Relaxed structures: Ga2AlP3

Biaxial strain was applied to Ga2AlP3 in the (001) plane. Positive strain is tensile. The atoms and the rest of the lattice relaxed, so that the only stress is the imposed one.

Ga2AlP3 (I-4m2), +1% biaxial strain in the (001) plane, relaxed in r2SCAN (VASP):
{"group": "I-4m2", "cell": {"a": 3.9, "c": 16.203}, "sites": [["Al", "2a", 0, 0, 0], ["Ga", "4e", 0, 0, 0.3332], ["P", "2c", 0, 0.5, 0.25], ["P", "4f", 0, 0.5, 0.5832]]}

Ga2AlP3 (I-4m2), +2% biaxial strain in the (001) plane, relaxed in r2SCAN (VASP):
{"group": "I-4m2", "cell": {"a": 3.939, "c": 16.052}, "sites": [["Al", "2a", 0, 0, 0], ["Ga", "4e", 0, 0, 0.3332], ["P", "2c", 0, 0.5, 0.25], ["P", "4f", 0, 0.5, 0.5831]]}

Ga2AlP3 (I-4m2), +3% biaxial strain in the (001) plane, relaxed in r2SCAN (VASP):
{"group": "I-4m2", "cell": {"a": 3.977, "c": 15.898}, "sites": [["Al", "2a", 0, 0, 0], ["Ga", "4e", 0, 0, 0.3333], ["P", "2c", 0, 0.5, 0.25], ["P", "4f", 0, 0.5, 0.5829]]}

Ga2AlP3 (I-4m2), +3% biaxial strain in the (001) plane, other dimensions held, relaxed in r2SCAN (VASP):
{"group": "I-4m2", "cell": {"a": 3.977, "c": 16.348}, "sites": [["Al", "2a", 0, 0, 0], ["Ga", "4e", 0, 0, 0.3332], ["P", "2c", 0, 0.5, 0.25], ["P", "4f", 0, 0.5, 0.583]]}
